Computed properties of V3Hf2Ta3C8 (Pm)

The starting structure is that of TaC (Fm-3m), with 3/8 of the Ta replaced by V and 1/4 of the Ta replaced by Hf in one ordered arrangement.

We optimised the atoms and lattice with plane-wave PBE in VASP, keeping the symmetry. For comparison we relaxed it with the machine-learned potential PET-OMAD-S.

Computing times, on virtual CPUs of a shared server
Method | k-points | One run
PBE (VASP) | 5×7×5 | 4 min on 8 CPUs
r2SCAN+rVV10 (VASP) | 5×7×5 | 11 min on 8 CPUs
PET-OMAD-S | n/a | under 1 s on 1 CPU
One run is the wall time to compute the 16-atom cell from scratch, at fixed geometry with those k-points, plus any analysis of its bands, orbitals and charges, which differs between methods.

The density of states is a broadened average over interpolated bands, and can be 20% or more from the value at the Fermi level itself. The formation energy's elemental references include diamond-cubic C.

Property | Method and value
Formation energy (eV/atom) | PBE gives −0.618, PET-OMAD-S gives −0.663
Volume per atom (Å³) | PBE gives 10.84, PET-OMAD-S gives 10.53
Bulk modulus (GPa) | PET-OMAD-S gives 266
Density of states within 0.4 eV of E_F (states/eV per atom) | PBE gives 0.45

It has no band gap in PBE, and the states at the Fermi level are mainly V d.

At 0 K, PET-OMAD-S finds no imaginary vibration in a supercell of 32 atoms.

The crystal is monoclinic (Pm). Its primitive cell in extended XYZ format, in Å:
16
Lattice="0 -2.8 5.5993 4.4276 0 0 0 6.9933 -0.0001" pbc="T T T"
C 2.214 1.377 4.252
C 2.214 -1.363 2.773
C 0 3.441 3.56
C 2.214 2.82 1.364
C 0 0.73 2.074
C 2.214 6.964 0.048
C 0 4.918 0.61
C 0 -0.687 4.921
V 0 4.068 5.565
V 0 1.457 4.273
V 2.214 4.902 0.66
Hf 0 5.604 2.773
Hf 2.214 3.474 3.535
Ta 2.214 -0.692 4.905
Ta 0 2.82 1.383
Ta 2.214 0.705 2.097